Crystal record: TiZr3SeTe7 (Pm)

This crystal was built from HfZr3SeTe7 (Pm; itself made from ZrTe2 by substitution) by replacing Hf by Ti.

How was it computed?
r2SCAN+D3(BJ): meta-GGA DFT, gave the structure
HSE06+D3(BJ): hybrid DFT, relaxed for itself
rVV10: plane-wave DFT, relaxed for itself

Computing times, on virtual CPUs of a shared AMD EPYC server
Method | k-points | One run
r2SCAN+D3(BJ) | 5×8×3 | 1.8 min on 2 CPUs
rVV10 | 5×8×3 | 2.2 min on 1 CPU
HSE06+D3(BJ) | 5×8×3 | 2.3 min on 8 CPUs
One run is the wall time to compute the 12-atom cell from scratch, at fixed geometry with those k-points, plus any analysis of its bands, orbitals and charges, which differs between methods.

HSE06+D3(BJ): In tests on layered crystals, this functional made a layer's own lattice about 1% too small, and put the layers about 3% too close. HSE06+D3(BJ) tends to make a metal's bands too wide and its moments too large, so a GGA is often nearer to measurement. The density of states is a broadened average over interpolated bands, and can be 20% or more from the value at the Fermi level itself.

Where are the atoms?
The crystal is monoclinic (Pm). Its primitive cell in extended XYZ format, in Å:
12
Lattice="6.763 0 0.013 0 3.9084 0 0.0254 0 13.2518" pbc="T T T"
Se 4.626 0 11.722
Zr 6.76 0 6.667
Zr 3.476 1.954 13.14
Zr 3.381 1.954 6.648
Te 1.128 1.954 4.857
Te 2.193 0 1.658
Te 1.087 1.954 11.518
Te 2.258 0 8.452
Te 4.516 0 4.846
Te 5.719 1.954 1.679
Te 5.624 1.954 8.469
Ti 6.751 0 13.199

What does the calculation predict?
Property | Method and value
Formation energy (eV/atom) | r2SCAN+D3(BJ) gives −1.051, HSE06+D3(BJ) gives −1.043, rVV10 gives −0.840
Volume per atom (Å³) | r2SCAN+D3(BJ) gives 29.19, HSE06+D3(BJ) gives 26.43, rVV10 gives 29.85
Bulk modulus (GPa) | rVV10 gives 31
Density of states within 0.4 eV of E_F (states/eV per atom) | r2SCAN+D3(BJ) gives 0.32, HSE06+D3(BJ) gives 0.23, rVV10 gives 0.42
Shear modulus (GPa) | rVV10 gives 19

It has no band gap in r2SCAN+D3(BJ), and the states at the Fermi level are mainly Zr d, Ti d and Te p. It has none in HSE06+D3(BJ) either.

What is known of its stability?
At 0 K, r2SCAN+D3(BJ) finds no imaginary vibration at the zone centre.